Monoclinic Ba2SrWS6 from first principles

This crystal was built from Ba2SrWO6 (C2/m) by replacing O by S.

How was it computed?
VASP relaxed the cell in HSE06, with PBE PAW potentials (S, Sr_sv, Ba_sv_GW, W_sv), a 520 eV cutoff, Gaussian smearing of 0.02 eV, 25% exact exchange screened at 0.2 1/Å, and energies, forces and stresses corrected to twice the k-points along each axis by r2SCAN's change. That geometry also served for G0W0@r2SCAN (VASP).

Computing times, on virtual CPUs of a shared Intel Xeon server
Method | k-points | One run
HSE06 (VASP) | 2×2×2 | not given
r2SCAN (VASP) | 4×4×4 | not given
r2SCAN (Quantum ESPRESSO) | 4×4×4 | 8.3 min on 8 CPUs
revM06 (VASP) | 3×3×2 | not given
G0W0@r2SCAN (VASP) | 3×3×2 | not given
evGW@r2SCAN (VASP) | 2×2×2 | not given
One run is the wall time to compute the 10-atom cell from scratch, at fixed geometry with those k-points, plus any analysis of its bands, orbitals and charges, which differs between methods. Semilocal runs correct the energies, forces and stresses of HSE06 (VASP) for a coarse k-mesh, and a single run's time leaves them out.

A machine-learned potential finds that this structure, once disturbed, distorts and gains at least 18 meV per atom. The G0W0@r2SCAN k-mesh misses a band edge, which was reached by a step of 0.08 eV along the r2SCAN bands. Spin-orbit coupling is left out of the properties listed below, though the crystal holds W. The formation energy's elemental references include the S8 molecule. The HSE06 k-mesh is coarse, which can put its gap about 0.05 eV off.

Where are the atoms?
The crystal is monoclinic (C2/m). Its primitive cell in fractional coordinates:
a, b, c = 7.047, 7.047, 7.398 Å; α, β, γ = 118.51°, 118.51°, 60.31°
S 0.2796 0.2796 0.1926
S 0.7204 0.7204 0.8074
S 0.7884 0.3183 0.3317
S 0.2116 0.6817 0.6683
S 0.6817 0.2116 0.6683
S 0.3183 0.7884 0.3317
Sr 0 0 0
Ba 0.241 0.241 0.7276
Ba 0.759 0.759 0.2724
W 0.5 0.5 0.5

What does the calculation predict?
Method | Band gap (eV) | Formation energy (eV/atom) | Volume per atom (Å³)
HSE06 | 1.09 | −1.443 | 26.61
G0W0@r2SCAN | 1.27 | n/a | n/a

In HSE06 the valence edge is mainly S p; the conduction edge is mainly W d. evGW@r2SCAN tends to overestimate gaps. The self-consistent evGW@r2SCAN in the program VASP gives a band gap of 1.45 eV. revM06 typically makes a semiconductor's gap 1.3 eV too wide. The hybrid revM06 in the program VASP disagrees on the band gap, giving 2.57 eV. Local-orbital PBEsol in the program SIESTA disagrees on the band gap, giving 0.25 eV.

What is known of its stability?
At 0 K, SG4 in the program VASP finds it unstable, with imaginary vibration at the zone centre (down to 61i cm⁻¹).